Crystal record: La3Co2Ge4 (C2/m)

The starting structure is a calculated one from the Alexandria database (agm003337791).

How was it computed?
PBEsol: plane-wave DFT (our DFT code), gave the structure
HSE06: hybrid DFT (our DFT code), at the PBEsol geometry
SevenNet-0: machine-learned potential, relaxed for itself
r2SCAN: meta-GGA DFT (VASP), at the PBEsol geometry

Computing times, on virtual CPUs of a shared AMD EPYC server
Method | k-points | One run
PBEsol (our DFT code) | 9×9×4 | 89 s on 1 CPU
r2SCAN (VASP) | 9×9×4 | not given
HSE06 (our DFT code) | 9×9×4 | 2.5 min on 8 CPUs
HISS (our DFT code) | 9×9×4 | 2.6 min on 8 CPUs
SevenNet-0 | n/a | under 1 s on 1 CPU
One run is the wall time to compute the 9-atom cell from scratch, at fixed geometry with those k-points, plus any analysis of its bands, orbitals and charges, which differs between methods.

The properties listed below are for a state with no moment on Co. HSE06 tends to make a metal's bands too wide and its moments too large, so a GGA is often nearer to measurement. The density of states is a broadened average over interpolated bands, and can be 20% or more from the value at the Fermi level itself.

What does the calculation predict?
Property | Method and value
Formation energy (eV/atom) | PBEsol gives −0.721, SevenNet-0 gives −0.718
Volume per atom (Å³) | PBEsol gives 20.42, SevenNet-0 gives 21.41
Bulk modulus (GPa) | PBEsol gives 91
Density of states at E_F (states/eV per atom) | PBEsol gives 0.59, HSE06 gives 0.31, r2SCAN gives 0.50
Shear modulus (GPa) | PBEsol gives 50
Debye temperature from elasticity (K) | PBEsol gives 314
Highest phonon at Γ (cm⁻¹) | PBEsol gives 282, SevenNet-0 gives 228

It has no band gap in PBEsol, and the states at the Fermi level are mainly Co d and La d. It has none in HSE06 or HISS either.

What is known of its stability?
At 0 K, PBEsol finds no imaginary vibration at the zone centre, though SevenNet-0 finds almost no stiffness against one strain.

Where are the atoms?
The crystal is monoclinic, C2/m (No. 12), with a = 11.370 Å, b = 4.166 Å, c = 8.162 Å, β = 108.0°. Its sites are Co 4i (0.2983, 0, 0.631); Ge 4i (0.1171, 0, 0.394), 4i (0.7156, 0, 0.083); La 2a (0, 0, 0), 4i (0.3911, 0, 0.316).